Relaxed structures: Pd4Cu3Ge

Biaxial strain was applied to Pd4Cu3Ge in the (001) plane. Positive strain is tensile. Indices refer to the conventional cell of the ordered crystal (I4/mmm). The atoms and the rest of the lattice relaxed, so that the only stress is the imposed one.

Pd4Cu3Ge (I4/mmm), unstable to distortion according to a learned potential, relaxed in PBEsol (GPAW):
{"group": "I4/mmm", "cell": {"a": 4.306, "c": 11.496}, "sites": [["Cu", "2a", 0, 0, 0], ["Cu", "4e", 0, 0, 0.247], ["Ge", "2b", 0, 0, 0.5], ["Pd", "8g", 0, 0.5, 0.1236]]}

Pd4Cu3Ge (I4/mmm), -1.2% biaxial strain in the (001) plane, relaxed in r2SCAN (VASP):
{"group": "I4/mmm", "cell": {"a": 4.271, "c": 11.784}, "sites": [["Cu", "2a", 0, 0, 0], ["Cu", "4e", 0, 0, 0.2473], ["Ge", "2b", 0, 0, 0.5], ["Pd", "8g", 0, 0.5, 0.1231]]}

Pd4Cu3Ge (I4/mmm), -1.2% biaxial strain in the (001) plane, relaxed in PBEsol (GPAW):
{"group": "I4/mmm", "cell": {"a": 4.255, "c": 11.703}, "sites": [["Cu", "2a", 0, 0, 0], ["Cu", "4e", 0, 0, 0.2473], ["Ge", "2b", 0, 0, 0.5], ["Pd", "8g", 0, 0.5, 0.1233]]}

Pd4Cu3Ge (I4/mmm), +1.2% biaxial strain in the (001) plane, relaxed in r2SCAN (VASP):
{"group": "I4/mmm", "cell": {"a": 4.375, "c": 11.407}, "sites": [["Cu", "2a", 0, 0, 0], ["Cu", "4e", 0, 0, 0.2468], ["Ge", "2b", 0, 0, 0.5], ["Pd", "8g", 0, 0.5, 0.1238]]}

Pd4Cu3Ge (I4/mmm), +1.2% biaxial strain in the (001) plane, relaxed in PBEsol (GPAW):
{"group": "I4/mmm", "cell": {"a": 4.358, "c": 11.327}, "sites": [["Cu", "2a", 0, 0, 0], ["Cu", "4e", 0, 0, 0.2467], ["Ge", "2b", 0, 0, 0.5], ["Pd", "8g", 0, 0.5, 0.1239]]}

Pd4Cu3Ge (I4/mmm), +2.4% biaxial strain in the (001) plane, relaxed in r2SCAN (VASP):
{"group": "I4/mmm", "cell": {"a": 4.427, "c": 11.26}, "sites": [["Cu", "2a", 0, 0, 0], ["Cu", "4e", 0, 0, 0.2468], ["Ge", "2b", 0, 0, 0.5], ["Pd", "8g", 0, 0.5, 0.124]]}

Pd4Cu3Ge (I4/mmm), +2.4% biaxial strain in the (001) plane, relaxed in PBEsol (GPAW):
{"group": "I4/mmm", "cell": {"a": 4.41, "c": 11.179}, "sites": [["Cu", "2a", 0, 0, 0], ["Cu", "4e", 0, 0, 0.2465], ["Ge", "2b", 0, 0, 0.5], ["Pd", "8g", 0, 0.5, 0.1241]]}

Pd4Cu3Ge (I4/mmm), +2.4% biaxial strain in the (001) plane, other dimensions held, relaxed in r2SCAN (VASP):
{"group": "I4/mmm", "cell": {"a": 4.427, "c": 11.578}, "sites": [["Cu", "2a", 0, 0, 0], ["Cu", "4e", 0, 0, 0.2464], ["Ge", "2b", 0, 0, 0.5], ["Pd", "8g", 0, 0.5, 0.1234]]}

Pd4Cu3Ge (I4/mmm), +2.4% biaxial strain in the (001) plane, other dimensions held, relaxed in PBEsol (GPAW):
{"group": "I4/mmm", "cell": {"a": 4.41, "c": 11.496}, "sites": [["Cu", "2a", 0, 0, 0], ["Cu", "4e", 0, 0, 0.2463], ["Ge", "2b", 0, 0, 0.5], ["Pd", "8g", 0, 0.5, 0.1235]]}
